Relaxed structures: Hf3ZrNb2N6

In Hf3ZrNb2N6, every Hf atom was replaced by Ti or Mo. Each began in the structure of Hf3ZrNb2N6, and the atoms and the lattice relaxed within its symmetry.

Hf3ZrNb2N6 (P3m1), unstable to distortion according to a learned potential, relaxed in PBEsol (CP2K):
{"group": "P3m1", "cell": {"a": 3.162, "c": 15.538}, "sites": [["Hf", "1b", "1/3", "2/3", 0.168], ["Hf", "1c", "2/3", "1/3", 0.3393], ["Hf", "1c", "2/3", "1/3", 0.8277], ["N", "1a", 0, 0, 0.2539], ["N", "1a", 0, 0, 0.7474], ["N", "1b", "1/3", "2/3", 0.4182], ["N", "1b", "1/3", "2/3", 0.9085], ["N", "1c", "2/3", "1/3", 0.0896], ["N", "1c", "2/3", "1/3", 0.5822], ["Nb", "1a", 0, 0, 0.4998], ["Nb", "1b", "1/3", "2/3", 0.6652], ["Zr", "1a", 0, 0, 0.0002]]}

Ti3ZrNb2N6 (P3m1), unstable to distortion according to a learned potential, relaxed in PBE (VASP):
{"group": "P3m1", "cell": {"a": 3.082, "c": 15.203}, "sites": [["N", "1a", 0, 0, 0.252], ["N", "1a", 0, 0, 0.7535], ["N", "1b", "1/3", "2/3", 0.4092], ["N", "1b", "1/3", "2/3", 0.9104], ["N", "1c", "2/3", "1/3", 0.0939], ["N", "1c", "2/3", "1/3", 0.5814], ["Nb", "1a", 0, 0, 0.4945], ["Nb", "1b", "1/3", "2/3", 0.6684], ["Ti", "1b", "1/3", "2/3", 0.1712], ["Ti", "1c", "2/3", "1/3", 0.332], ["Ti", "1c", "2/3", "1/3", 0.8308], ["Zr", "1a", 0, 0, 0.0027]]}

Ti3ZrNb2N6 (P3m1), unstable to distortion according to a learned potential, relaxed in PBEsol (CP2K):
{"group": "P3m1", "cell": {"a": 3.06, "c": 15.126}, "sites": [["N", "1a", 0, 0, 0.2518], ["N", "1a", 0, 0, 0.7544], ["N", "1b", "1/3", "2/3", 0.4079], ["N", "1b", "1/3", "2/3", 0.9098], ["N", "1c", "2/3", "1/3", 0.095], ["N", "1c", "2/3", "1/3", 0.5811], ["Nb", "1a", 0, 0, 0.4939], ["Nb", "1b", "1/3", "2/3", 0.6686], ["Ti", "1b", "1/3", "2/3", 0.1714], ["Ti", "1c", "2/3", "1/3", 0.3318], ["Ti", "1c", "2/3", "1/3", 0.8311], ["Zr", "1a", 0, 0, 0.003]]}

Mo3ZrNb2N6 (P3m1), unstable to distortion according to a learned potential, relaxed in r2SCAN (VASP):
{"group": "P3m1", "cell": {"a": 3.122, "c": 15.126}, "sites": [["Mo", "1b", "1/3", "2/3", 0.1652], ["Mo", "1c", "2/3", "1/3", 0.3368], ["Mo", "1c", "2/3", "1/3", 0.8346], ["N", "1a", 0, 0, 0.2554], ["N", "1a", 0, 0, 0.7456], ["N", "1b", "1/3", "2/3", 0.4167], ["N", "1b", "1/3", "2/3", 0.9146], ["N", "1c", "2/3", "1/3", 0.0883], ["N", "1c", "2/3", "1/3", 0.5802], ["Nb", "1a", 0, 0, 0.4988], ["Nb", "1b", "1/3", "2/3", 0.6619], ["Zr", "1a", 0, 0, 0.0019]]}

Mo3ZrNb2N6 (P3m1), unstable to distortion according to a learned potential, relaxed in PBE (VASP):
{"group": "P3m1", "cell": {"a": 3.128, "c": 15.15}, "sites": [["Mo", "1b", "1/3", "2/3", 0.1655], ["Mo", "1c", "2/3", "1/3", 0.3367], ["Mo", "1c", "2/3", "1/3", 0.8345], ["N", "1a", 0, 0, 0.2552], ["N", "1a", 0, 0, 0.746], ["N", "1b", "1/3", "2/3", 0.4162], ["N", "1b", "1/3", "2/3", 0.9139], ["N", "1c", "2/3", "1/3", 0.089], ["N", "1c", "2/3", "1/3", 0.5802], ["Nb", "1a", 0, 0, 0.4988], ["Nb", "1b", "1/3", "2/3", 0.6622], ["Zr", "1a", 0, 0, 0.0018]]}

Mo3ZrNb2N6 (P3m1), unstable to distortion according to a learned potential, relaxed in PBEsol (CP2K):
{"group": "P3m1", "cell": {"a": 3.117, "c": 15.026}, "sites": [["Mo", "1b", "1/3", "2/3", 0.1657], ["Mo", "1c", "2/3", "1/3", 0.3371], ["Mo", "1c", "2/3", "1/3", 0.834], ["N", "1a", 0, 0, 0.2545], ["N", "1a", 0, 0, 0.7475], ["N", "1b", "1/3", "2/3", 0.4149], ["N", "1b", "1/3", "2/3", 0.913], ["N", "1c", "2/3", "1/3", 0.0897], ["N", "1c", "2/3", "1/3", 0.5802], ["Nb", "1a", 0, 0, 0.4986], ["Nb", "1b", "1/3", "2/3", 0.6629], ["Zr", "1a", 0, 0, 0.0018]]}

Ti3ZrNb2N6 (P3m1), held on the lattice of Hf3ZrNb2N6, relaxed in r2SCAN (VASP):
{"group": "P3m1", "cell": {"a": 3.176, "c": 15.582}, "sites": [["N", "1a", 0, 0, 0.2521], ["N", "1a", 0, 0, 0.7535], ["N", "1b", "1/3", "2/3", 0.4097], ["N", "1b", "1/3", "2/3", 0.9117], ["N", "1c", "2/3", "1/3", 0.0924], ["N", "1c", "2/3", "1/3", 0.5818], ["Nb", "1a", 0, 0, 0.4934], ["Nb", "1b", "1/3", "2/3", 0.6701], ["Ti", "1b", "1/3", "2/3", 0.1698], ["Ti", "1c", "2/3", "1/3", 0.3343], ["Ti", "1c", "2/3", "1/3", 0.8282], ["Zr", "1a", 0, 0, 0.0031]]}

Ti3ZrNb2N6 (P3m1), held on the lattice of Hf3ZrNb2N6, relaxed in PBE (VASP):
{"group": "P3m1", "cell": {"a": 3.187, "c": 15.625}, "sites": [["N", "1a", 0, 0, 0.2524], ["N", "1a", 0, 0, 0.7525], ["N", "1b", "1/3", "2/3", 0.4107], ["N", "1b", "1/3", "2/3", 0.9114], ["N", "1c", "2/3", "1/3", 0.0923], ["N", "1c", "2/3", "1/3", 0.5818], ["Nb", "1a", 0, 0, 0.4941], ["Nb", "1b", "1/3", "2/3", 0.6694], ["Ti", "1b", "1/3", "2/3", 0.1701], ["Ti", "1c", "2/3", "1/3", 0.3338], ["Ti", "1c", "2/3", "1/3", 0.8287], ["Zr", "1a", 0, 0, 0.0028]]}

Ti3ZrNb2N6 (P3m1), held on the lattice of Hf3ZrNb2N6, relaxed in PBEsol (CP2K):
{"group": "P3m1", "cell": {"a": 3.162, "c": 15.538}, "sites": [["N", "1a", 0, 0, 0.2523], ["N", "1a", 0, 0, 0.7533], ["N", "1b", "1/3", "2/3", 0.4095], ["N", "1b", "1/3", "2/3", 0.9105], ["N", "1c", "2/3", "1/3", 0.0936], ["N", "1c", "2/3", "1/3", 0.5816], ["Nb", "1a", 0, 0, 0.4938], ["Nb", "1b", "1/3", "2/3", 0.6693], ["Ti", "1b", "1/3", "2/3", 0.1703], ["Ti", "1c", "2/3", "1/3", 0.3334], ["Ti", "1c", "2/3", "1/3", 0.8294], ["Zr", "1a", 0, 0, 0.003]]}
